Relaxed structures: Fe2NiZnN

In Fe2NiZnN, a fraction x of the Fe atoms was replaced by Co. Every composition used one cell of 10 atoms with 4 of these sites, and the atoms and the lattice relaxed.

Fe3CoNi2Zn2N2 (Fmmm), spin-polarized, relaxed in PBEsol:
{"group": "Fmmm", "cell": {"a": 7.359, "b": 7.395, "c": 7.531}, "sites": [["Co", "4b", 0, 0, 0.5], ["Fe", "4a", 0, 0, 0], ["Fe", "8e", 0.25, 0.25, 0], ["N", "8g", 0.2488, 0, 0.5], ["Ni", "8d", 0.25, 0, 0.25], ["Zn", "8c", 0, 0.25, 0.25]]}

Fe3CoNi2Zn2N2 (Fmmm), spin-polarized, relaxed in r2SCAN+rVV10:
{"group": "Fmmm", "cell": {"a": 7.49, "b": 7.503, "c": 7.56}, "sites": [["Co", "4b", 0, 0, 0.5], ["Fe", "4a", 0, 0, 0], ["Fe", "8e", 0.25, 0.25, 0], ["N", "8h", 0, 0.2484, 0.5], ["Ni", "8c", 0, 0.25, 0.25], ["Zn", "8d", 0.25, 0, 0.25]]}

Fe3CoNi2Zn2N2 (Fmmm), spin-polarized, relaxed in HSE06:
{"group": "Fmmm", "cell": {"a": 7.583, "b": 7.677, "c": 7.686}, "sites": [["Co", "4b", 0, 0, 0.5], ["Fe", "4a", 0, 0, 0], ["Fe", "8d", 0.25, 0, 0.25], ["N", "8i", 0, 0, 0.2537], ["Ni", "8c", 0, 0.25, 0.25], ["Zn", "8e", 0.25, 0.25, 0]]}

FeCoNiZnN (Pmmm), spin-polarized, relaxed in r2SCAN:
{"group": "Pmmm", "cell": {"a": 3.732, "b": 3.759, "c": 3.79}, "sites": [["Co", "1d", 0.5, 0, 0.5], ["Fe", "1g", 0, 0.5, 0.5], ["N", "1c", 0, 0, 0.5], ["Ni", "1a", 0, 0, 0], ["Zn", "1f", 0.5, 0.5, 0]]}

FeCoNiZnN (Pmmm), spin-polarized, relaxed in PBEsol:
{"group": "Pmmm", "cell": {"a": 3.679, "b": 3.695, "c": 3.756}, "sites": [["Co", "1d", 0.5, 0, 0.5], ["Fe", "1g", 0, 0.5, 0.5], ["N", "1c", 0, 0, 0.5], ["Ni", "1a", 0, 0, 0], ["Zn", "1f", 0.5, 0.5, 0]]}

FeCoNiZnN (Pmmm), spin-polarized, relaxed in r2SCAN+rVV10:
{"group": "Pmmm", "cell": {"a": 3.722, "b": 3.748, "c": 3.776}, "sites": [["Co", "1d", 0.5, 0, 0.5], ["Fe", "1g", 0, 0.5, 0.5], ["N", "1c", 0, 0, 0.5], ["Ni", "1a", 0, 0, 0], ["Zn", "1f", 0.5, 0.5, 0]]}

FeCoNiZnN (Pmmm), spin-polarized, relaxed in HSE06:
{"group": "Pmmm", "cell": {"a": 3.782, "b": 3.788, "c": 3.819}, "sites": [["Co", "1d", 0.5, 0, 0.5], ["Fe", "1g", 0, 0.5, 0.5], ["N", "1c", 0, 0, 0.5], ["Ni", "1a", 0, 0, 0], ["Zn", "1f", 0.5, 0.5, 0]]}

FeCo3Ni2Zn2N2 (Fmmm), spin-polarized, relaxed in PBEsol:
{"group": "Fmmm", "cell": {"a": 7.343, "b": 7.349, "c": 7.517}, "sites": [["Co", "4b", 0, 0, 0.5], ["Co", "8e", 0.25, 0.25, 0], ["Fe", "4a", 0, 0, 0], ["N", "8g", 0.249, 0, 0.5], ["Ni", "8d", 0.25, 0, 0.25], ["Zn", "8c", 0, 0.25, 0.25]]}

FeCo3Ni2Zn2N2 (Fmmm), spin-polarized, relaxed in r2SCAN+rVV10:
{"group": "Fmmm", "cell": {"a": 7.444, "b": 7.479, "c": 7.497}, "sites": [["Co", "4b", 0, 0, 0.5], ["Co", "8d", 0.25, 0, 0.25], ["Fe", "4a", 0, 0, 0], ["N", "8i", 0, 0, 0.2527], ["Ni", "8c", 0, 0.25, 0.25], ["Zn", "8e", 0.25, 0.25, 0]]}

FeCo3Ni2Zn2N2 (Fmmm), spin-polarized, relaxed in HSE06:
{"group": "Fmmm", "cell": {"a": 7.541, "b": 7.622, "c": 7.628}, "sites": [["Co", "4a", 0, 0, 0], ["Co", "8c", 0, 0.25, 0.25], ["Fe", "4b", 0, 0, 0.5], ["N", "8h", 0, 0.2487, 0], ["Ni", "8e", 0.25, 0.25, 0], ["Zn", "8d", 0.25, 0, 0.25]]}

Co2NiZnN (P4/mmm), spin-polarized, relaxed in PBEsol:
{"group": "P4/mmm", "cell": {"a": 3.657, "c": 3.755}, "sites": [["Co", "2e", 0, 0.5, 0.5], ["N", "1b", 0, 0, 0.5], ["Ni", "1a", 0, 0, 0], ["Zn", "1c", 0.5, 0.5, 0]]}

Co2NiZnN (P4/mmm), spin-polarized, relaxed in r2SCAN+rVV10:
{"group": "P4/mmm", "cell": {"a": 3.719, "c": 3.728}, "sites": [["Co", "2e", 0, 0.5, 0.5], ["N", "1b", 0, 0, 0.5], ["Ni", "1a", 0, 0, 0], ["Zn", "1c", 0.5, 0.5, 0]]}

Co2NiZnN (P4/mmm), spin-polarized, relaxed in HSE06:
{"group": "P4/mmm", "cell": {"a": 3.822, "c": 3.718}, "sites": [["Co", "2e", 0, 0.5, 0.5], ["N", "1b", 0, 0, 0.5], ["Ni", "1a", 0, 0, 0], ["Zn", "1c", 0.5, 0.5, 0]]}
